Crystal record: NaLiTaVO6 (R3)

NaLiTaVO6 was derived from Li2TaNbO6 (R3; itself made from LiNbO3 by substitution) by replacing Nb by V, then replacing 50% of the Li by Na in an ordered pattern.

How was it computed?
LDA: plane-wave DFT (VASP), gave the structure
G0W0@PBE: many-body GW (VASP), at the LDA geometry
PBE+U: plane-wave DFT (GPAW; U = 3.25 eV on V 3d), at the LDA geometry

Computing times, on virtual CPUs of a shared server
Method | k-points | One run
LDA (VASP) | 7×7×7 | not given
PBE+U (GPAW) | 7×7×7 | 6.8 min on 2 CPUs
r2SCAN (GPAW) | 7×7×7 | 8.6 min on 8 CPUs
PBE0 (VASP) | 4×4×4 | not given
G0W0@PBE (VASP) | 3×3×3 | not given
One run is the wall time to compute the 10-atom cell from scratch, at fixed geometry with those k-points, plus any analysis of its bands, orbitals and charges, which differs between methods.

The G0W0@PBE gap is rough, as its k-mesh is coarse.

Where are the atoms?
The crystal is trigonal (R3). Its primitive cell in POSCAR format:
NaLiTaVO6
1.0
0 2.9753 -4.4521
2.5767 -1.4876 -4.4521
-2.5767 -1.4876 -4.4521
Na Li O V Ta
1 1 6 1 1
Direct
0.2629 0.2629 0.2629
0.7775 0.7775 0.7775
0.1314 0.3547 0.7227
0.7227 0.1314 0.3547
0.3547 0.7227 0.1314
0.2329 0.8033 0.6546
0.8033 0.6546 0.2329
0.6546 0.2329 0.8033
0.5007 0.5007 0.5007
0.0027 0.0027 0.0027

What does the calculation predict?
Property | Method and value
Band gap (eV) | LDA gives 2.19, G0W0@PBE gives 3.78, PBE+U gives 2.47
Formation energy (eV/atom) | LDA gives −2.780
Volume per atom (Å³) | LDA gives 10.24

In LDA the gap is nearly direct; the valence edge is mainly O p; the conduction edge is mainly V d. Local-orbital PBE+U in the program SIESTA disagrees on the volume per atom, giving 11.04 Å³.

What is known of its stability?
At 0 K, LDA finds no imaginary vibration at the zone centre. Its LDA energy of mixing from Li2TaVO6 and Na2TaVO6 in the R3 structure is +16 meV/atom.